Relaxed structures: LaCo4B

In LaCo4B, one La atom in 6 (20-fold site) was replaced by Ca, Sr or Ba. All runs used one cell of 36 atoms, in which the atoms and the lattice relaxed.

LaCo4B (P6/mmm), spin-polarized, relaxed in r2SCAN:
{"group": "P6/mmm", "cell": {"a": 5.159, "c": 6.714}, "sites": [["B", "2d", "1/3", "2/3", 0.5], ["Co", "2c", "1/3", "2/3", 0], ["Co", "6i", 0, 0.5, 0.289], ["La", "1a", 0, 0, 0], ["La", "1b", 0, 0, 0.5]]}

Ca substituting for La (20-fold site) in LaCo4B (P6/mmm), 1 in 6, spin-polarized, relaxed in r2SCAN:
{"group": "R-3m", "cell": {"a": 8.917, "c": 20.181}, "sites": [["B", "18g", 0, 0.3331, 0.5], ["Ca", "3a", 0, 0, 0], ["Co", "18f", 0, 0.3299, 0], ["Co", "18h", 0.0004, 0.5002, 0.9032], ["Co", "18h", 0.0027, 0.5013, 0.571], ["Co", "18h", 0.003, 0.5015, 0.7624], ["La", "3b", 0, 0, 0.5], ["La", "6c", 0, 0, 0.1662], ["La", "6c", 0, 0, 0.3335]]}

Ca substituting for La (20-fold site) in LaCo4B (P6/mmm), 1 in 6, spin-polarized, relaxed in PBEsol:
{"group": "R-3m", "cell": {"a": 8.758, "c": 20.131}, "sites": [["B", "18g", 0, 0.333, 0.5], ["Ca", "3a", 0, 0, 0], ["Co", "18f", 0, 0.3288, 0], ["Co", "18h", 0.0003, 0.5002, 0.9037], ["Co", "18h", 0.0006, 0.5003, 0.5703], ["Co", "18h", 0.0009, 0.5005, 0.7628], ["La", "3b", 0, 0, 0.5], ["La", "6c", 0, 0, 0.1652], ["La", "6c", 0, 0, 0.333]]}

Sr substituting for La (20-fold site) in LaCo4B (P6/mmm), 1 in 6, spin-polarized, relaxed in r2SCAN:
{"group": "R-3m", "cell": {"a": 8.945, "c": 20.213}, "sites": [["B", "18g", 0, 0.3331, 0.5], ["Co", "18f", 0, 0.3335, 0], ["Co", "18h", 0.0019, 0.501, 0.2371], ["Co", "18h", 0.002, 0.501, 0.9032], ["Co", "18h", 0.0038, 0.5019, 0.4295], ["La", "3b", 0, 0, 0.5], ["La", "6c", 0, 0, 0.1643], ["La", "6c", 0, 0, 0.333], ["Sr", "3a", 0, 0, 0]]}

Sr substituting for La (20-fold site) in LaCo4B (P6/mmm), 1 in 6, spin-polarized, relaxed in PBEsol:
{"group": "R-3m", "cell": {"a": 8.789, "c": 20.128}, "sites": [["B", "18g", 0, 0.3336, 0.5], ["Co", "18f", 0, 0.3363, 0], ["Co", "18h", 0.0008, 0.5004, 0.9029], ["Co", "18h", 0.0018, 0.5009, 0.2371], ["Co", "18h", 0.0026, 0.5013, 0.4297], ["La", "3b", 0, 0, 0.5], ["La", "6c", 0, 0, 0.1643], ["La", "6c", 0, 0, 0.3327], ["Sr", "3a", 0, 0, 0]]}

Ba substituting for La (20-fold site) in LaCo4B (P6/mmm), 1 in 6, spin-polarized, relaxed in r2SCAN:
{"group": "R-3m", "cell": {"a": 8.972, "c": 20.254}, "sites": [["B", "18g", 0, 0.3331, 0.5], ["Ba", "3a", 0, 0, 0], ["Co", "18f", 0, 0.3356, 0], ["Co", "18h", 0.0035, 0.5017, 0.9033], ["Co", "18h", 0.0059, 0.5029, 0.2364], ["Co", "18h", 0.0091, 0.5046, 0.4303], ["La", "3b", 0, 0, 0.5], ["La", "6c", 0, 0, 0.1626], ["La", "6c", 0, 0, 0.3331]]}

Ba substituting for La (20-fold site) in LaCo4B (P6/mmm), 1 in 6, spin-polarized, relaxed in PBEsol:
{"group": "R-3m", "cell": {"a": 8.81, "c": 20.157}, "sites": [["B", "18g", 0, 0.3337, 0.5], ["Ba", "3a", 0, 0, 0], ["Co", "18f", 0, 0.3404, 0], ["Co", "18h", 0.0012, 0.5006, 0.9026], ["Co", "18h", 0.0049, 0.5024, 0.2367], ["Co", "18h", 0.0061, 0.503, 0.4301], ["La", "3b", 0, 0, 0.5], ["La", "6c", 0, 0, 0.1632], ["La", "6c", 0, 0, 0.3322]]}
